Relaxed structures: La2Ge2Se

Hydrostatic pressure was applied to La2Ge2Se. The atoms and the lattice relaxed at each pressure.

La2Ge2Se (R-3m), at 2 GPa, relaxed in r2SCAN (our DFT code):
{"group": "R-3m", "cell": {"a": 4.316, "c": 23.567}, "sites": [["Ge", "6c", 0, 0, 0.1724], ["La", "6c", 0, 0, 0.4124], ["Se", "3a", 0, 0, 0]]}

La2Ge2Se (R-3m), at 2 GPa, relaxed in PBEsol (our DFT code):
{"group": "R-3m", "cell": {"a": 4.275, "c": 23.042}, "sites": [["Ge", "6c", 0, 0, 0.1728], ["La", "6c", 0, 0, 0.4111], ["Se", "3a", 0, 0, 0]]}

La2Ge2Se (R-3m), at 2 GPa, relaxed in LDA (VASP):
{"group": "R-3m", "cell": {"a": 4.258, "c": 22.849}, "sites": [["Ge", "6c", 0, 0, 0.1733], ["La", "6c", 0, 0, 0.4107], ["Se", "3a", 0, 0, 0]]}

La2Ge2Se (R-3m), at 2 GPa, relaxed in r2SCAN+SOC (our DFT code):
{"group": "R-3m", "cell": {"a": 4.316, "c": 23.562}, "sites": [["Ge", "6c", 0, 0, 0.1724], ["La", "6c", 0, 0, 0.4124], ["Se", "3a", 0, 0, 0]]}

La2Ge2Se (R-3m), at 2 GPa, relaxed in mBEEF (VASP):
{"group": "R-3m", "cell": {"a": 4.312, "c": 23.479}, "sites": [["Ge", "6c", 0, 0, 0.1725], ["La", "6c", 0, 0, 0.4133], ["Se", "3a", 0, 0, 0]]}

La2Ge2Se (R-3m), at 2 GPa, relaxed in HSE06 (our DFT code):
{"group": "R-3m", "cell": {"a": 4.309, "c": 23.43}, "sites": [["Ge", "6c", 0, 0, 0.1719], ["La", "6c", 0, 0, 0.4122], ["Se", "3a", 0, 0, 0]]}

La2Ge2Se (R-3m), at 4 GPa, relaxed in r2SCAN (our DFT code):
{"group": "R-3m", "cell": {"a": 4.281, "c": 23.353}, "sites": [["Ge", "6c", 0, 0, 0.1725], ["La", "6c", 0, 0, 0.412], ["Se", "3a", 0, 0, 0]]}

La2Ge2Se (R-3m), at 4 GPa, relaxed in PBEsol (our DFT code):
{"group": "R-3m", "cell": {"a": 4.244, "c": 22.828}, "sites": [["Ge", "6c", 0, 0, 0.1729], ["La", "6c", 0, 0, 0.4108], ["Se", "3a", 0, 0, 0]]}

La2Ge2Se (R-3m), at 4 GPa, relaxed in LDA (VASP):
{"group": "R-3m", "cell": {"a": 4.23, "c": 22.643}, "sites": [["Ge", "6c", 0, 0, 0.1734], ["La", "6c", 0, 0, 0.4104], ["Se", "3a", 0, 0, 0]]}

La2Ge2Se (R-3m), at 4 GPa, relaxed in r2SCAN+SOC (our DFT code):
{"group": "R-3m", "cell": {"a": 4.281, "c": 23.35}, "sites": [["Ge", "6c", 0, 0, 0.1724], ["La", "6c", 0, 0, 0.412], ["Se", "3a", 0, 0, 0]]}

La2Ge2Se (R-3m), at 4 GPa, relaxed in mBEEF (VASP):
{"group": "R-3m", "cell": {"a": 4.278, "c": 23.158}, "sites": [["Ge", "6c", 0, 0, 0.1732], ["La", "6c", 0, 0, 0.4127], ["Se", "3a", 0, 0, 0]]}

La2Ge2Se (R-3m), at 4 GPa, relaxed in HSE06 (our DFT code):
{"group": "R-3m", "cell": {"a": 4.276, "c": 23.216}, "sites": [["Ge", "6c", 0, 0, 0.1719], ["La", "6c", 0, 0, 0.4119], ["Se", "3a", 0, 0, 0]]}

La2Ge2Se (R-3m), at 6 GPa, relaxed in r2SCAN (our DFT code):
{"group": "R-3m", "cell": {"a": 4.25, "c": 23.16}, "sites": [["Ge", "6c", 0, 0, 0.1725], ["La", "6c", 0, 0, 0.4117], ["Se", "3a", 0, 0, 0]]}

La2Ge2Se (R-3m), at 6 GPa, relaxed in PBEsol (our DFT code):
{"group": "R-3m", "cell": {"a": 4.217, "c": 22.634}, "sites": [["Ge", "6c", 0, 0, 0.173], ["La", "6c", 0, 0, 0.4106], ["Se", "3a", 0, 0, 0]]}

La2Ge2Se (R-3m), at 6 GPa, relaxed in LDA (VASP):
{"group": "R-3m", "cell": {"a": 4.205, "c": 22.457}, "sites": [["Ge", "6c", 0, 0, 0.1735], ["La", "6c", 0, 0, 0.4102], ["Se", "3a", 0, 0, 0]]}

La2Ge2Se (R-3m), at 6 GPa, relaxed in r2SCAN+SOC (our DFT code):
{"group": "R-3m", "cell": {"a": 4.25, "c": 23.158}, "sites": [["Ge", "6c", 0, 0, 0.1725], ["La", "6c", 0, 0, 0.4117], ["Se", "3a", 0, 0, 0]]}

La2Ge2Se (R-3m), at 6 GPa, relaxed in mBEEF (VASP):
{"group": "R-3m", "cell": {"a": 4.243, "c": 22.983}, "sites": [["Ge", "6c", 0, 0, 0.1709], ["La", "6c", 0, 0, 0.4125], ["Se", "3a", 0, 0, 0]]}

La2Ge2Se (R-3m), at 6 GPa, relaxed in HSE06 (our DFT code):
{"group": "R-3m", "cell": {"a": 4.246, "c": 23.022}, "sites": [["Ge", "6c", 0, 0, 0.172], ["La", "6c", 0, 0, 0.4116], ["Se", "3a", 0, 0, 0]]}

La2Ge2Se (R-3m), at 8 GPa, relaxed in r2SCAN (our DFT code):
{"group": "R-3m", "cell": {"a": 4.222, "c": 22.983}, "sites": [["Ge", "6c", 0, 0, 0.1726], ["La", "6c", 0, 0, 0.4114], ["Se", "3a", 0, 0, 0]]}

La2Ge2Se (R-3m), at 8 GPa, relaxed in PBEsol (our DFT code):
{"group": "R-3m", "cell": {"a": 4.192, "c": 22.456}, "sites": [["Ge", "6c", 0, 0, 0.173], ["La", "6c", 0, 0, 0.4103], ["Se", "3a", 0, 0, 0]]}

La2Ge2Se (R-3m), at 8 GPa, relaxed in LDA (VASP):
{"group": "R-3m", "cell": {"a": 4.181, "c": 22.285}, "sites": [["Ge", "6c", 0, 0, 0.1735], ["La", "6c", 0, 0, 0.41], ["Se", "3a", 0, 0, 0]]}

La2Ge2Se (R-3m), at 8 GPa, relaxed in r2SCAN+SOC (our DFT code):
{"group": "R-3m", "cell": {"a": 4.222, "c": 22.983}, "sites": [["Ge", "6c", 0, 0, 0.1725], ["La", "6c", 0, 0, 0.4114], ["Se", "3a", 0, 0, 0]]}

La2Ge2Se (R-3m), at 8 GPa, relaxed in mBEEF (VASP):
{"group": "R-3m", "cell": {"a": 4.211, "c": 22.819}, "sites": [["Ge", "6c", 0, 0, 0.1737], ["La", "6c", 0, 0, 0.4121], ["Se", "3a", 0, 0, 0]]}

La2Ge2Se (R-3m), at 8 GPa, relaxed in HSE06 (our DFT code):
{"group": "R-3m", "cell": {"a": 4.219, "c": 22.847}, "sites": [["Ge", "6c", 0, 0, 0.172], ["La", "6c", 0, 0, 0.4113], ["Se", "3a", 0, 0, 0]]}
